Relaxed structures: AlGa2P3

In AlGa2P3 at 8 GPa, every P atom was replaced by N or Sb. Each began in the structure of AlGa2P3, and the atoms and the lattice relaxed at 8 GPa within its symmetry.

AlGa2P3 (Imm2), at 8 GPa, relaxed in r2SCAN (VASP):
{"group": "Imm2", "cell": {"a": 3.765, "b": 11.291, "c": 5.319}, "sites": [["Al", "2a", 0, 0, 0.9996], ["Ga", "4d", 0, 0.3331, 0.0001], ["P", "2b", 0, 0.5, 0.2496], ["P", "4d", 0, 0.1667, 0.2503]]}

AlGa2P3 (Imm2), at 8 GPa, relaxed in WC (SIESTA):
{"group": "Imm2", "cell": {"a": 3.775, "b": 11.32, "c": 5.332}, "sites": [["Al", "2a", 0, 0, 0.9996], ["Ga", "4d", 0, 0.3331, 0.0001], ["P", "2b", 0, 0.5, 0.2497], ["P", "4d", 0, 0.1667, 0.2503]]}

AlGa2N3 (Imm2), at 8 GPa, relaxed in r2SCAN (VASP):
{"group": "Imm2", "cell": {"a": 3.116, "b": 9.347, "c": 4.401}, "sites": [["Al", "2a", 0, 0, 0.9991], ["Ga", "4d", 0, 0.3342, 0.0004], ["N", "2b", 0, 0.5, 0.2636], ["N", "4d", 0, 0.1625, 0.2433]]}

AlGa2N3 (Imm2), at 8 GPa, relaxed in PBEsol (VASP):
{"group": "Imm2", "cell": {"a": 3.114, "b": 9.337, "c": 4.395}, "sites": [["Al", "2a", 0, 0, 0.999], ["Ga", "4d", 0, 0.3341, 0.0003], ["N", "2b", 0, 0.5, 0.2619], ["N", "4d", 0, 0.163, 0.2442]]}

AlGa2N3 (Imm2), at 8 GPa, relaxed in WC (SIESTA):
{"group": "Imm2", "cell": {"a": 3.125, "b": 9.371, "c": 4.411}, "sites": [["Al", "2a", 0, 0, 0.9989], ["Ga", "4d", 0, 0.3342, 0.0004], ["N", "2b", 0, 0.5, 0.2629], ["N", "4d", 0, 0.1627, 0.2437]]}

AlGa2Sb3 (Imm2), at 8 GPa, relaxed in r2SCAN (VASP):
{"group": "Imm2", "cell": {"a": 4.194, "b": 12.566, "c": 5.918}, "sites": [["Al", "2a", 0, 0, 0.0005], ["Ga", "4d", 0, 0.3328, 0], ["Sb", "2b", 0, 0.5, 0.7525], ["Sb", "4d", 0, 0.1673, 0.7485]]}

AlGa2Sb3 (Imm2), at 8 GPa, relaxed in PBEsol (VASP):
{"group": "Imm2", "cell": {"a": 4.179, "b": 12.518, "c": 5.89}, "sites": [["Al", "2a", 0, 0, 0.0003], ["Ga", "4d", 0, 0.3328, 0.0001], ["Sb", "2b", 0, 0.5, 0.7531], ["Sb", "4d", 0, 0.1676, 0.7481]]}

AlGa2Sb3 (Imm2), at 8 GPa, relaxed in WC (SIESTA):
{"group": "Imm2", "cell": {"a": 4.2, "b": 12.58, "c": 5.92}, "sites": [["Al", "2a", 0, 0, 0.9995], ["Ga", "4d", 0, 0.3329, 0.9999], ["Sb", "2b", 0, 0.5, 0.248], ["Sb", "4d", 0, 0.1672, 0.2513]]}
